Computed properties of BaAl2ZrO6 (P21/c)

The starting structure is that of LaLuO3 (Pnma), with Lu replaced by equal parts of Ba and Zr and La replaced by Al in one ordered arrangement.

Method
The geometry is from r2SCAN (VASP, 520 eV cutoff) under symmetry constraints. Single-point runs followed with the hybrid HSE06@PBE (GPAW). Values from PBEsol (VASP) follow a separate relaxation.

Computing times, on virtual CPUs of a shared Intel Xeon server
Method | k-points | One run
r2SCAN (VASP) | 4×4×2 | not given
PBEsol (VASP) | 4×4×2 | not given
mBJ (VASP) | 4×4×2 | not given
HSE06@PBE (GPAW) | 3×2×1 | 2.5 min on 4 CPUs
One run is the wall time to compute the 20-atom cell from scratch, at fixed geometry with those k-points, plus any analysis of its bands, orbitals and charges, which differs between methods.

A machine-learned potential finds that this structure, once disturbed, distorts and gains at least 17 meV per atom.

Structure
data_BaAl2ZrO6
_symmetry_space_group_name_H-M 'P21/c'
_symmetry_Int_Tables_number 14
_cell_length_a 5.518
_cell_length_b 5.199
_cell_length_c 10.542
_cell_angle_alpha 90
_cell_angle_beta 115.37
_cell_angle_gamma 90
loop_
_atom_site_label
_atom_site_fract_x
_atom_site_fract_y
_atom_site_fract_z
O1 0.6576 0.3299 0.1004
O2 0.2691 0.9824 0.1124
O3 0.1461 0.314 0.3141
Al1 0.1669 0.997 0.2458
Zr1 0.5 0 0
Ba1 0 0 0.5

Properties
Property | Method and value
Band gap (eV) | r2SCAN gives 4.62, HSE06@PBE gives 5.77, PBEsol gives 3.98
Formation energy (eV/atom) | r2SCAN gives −3.355, PBEsol gives −3.118
Volume per atom (Å³) | r2SCAN gives 13.66, PBEsol gives 13.59
Bulk modulus (GPa) | PBEsol gives 127

In r2SCAN the valence edge is mainly O p.

Stability
At 0 K, PBEsol finds it unstable, with imaginary vibration at the zone centre (down to 62i cm⁻¹).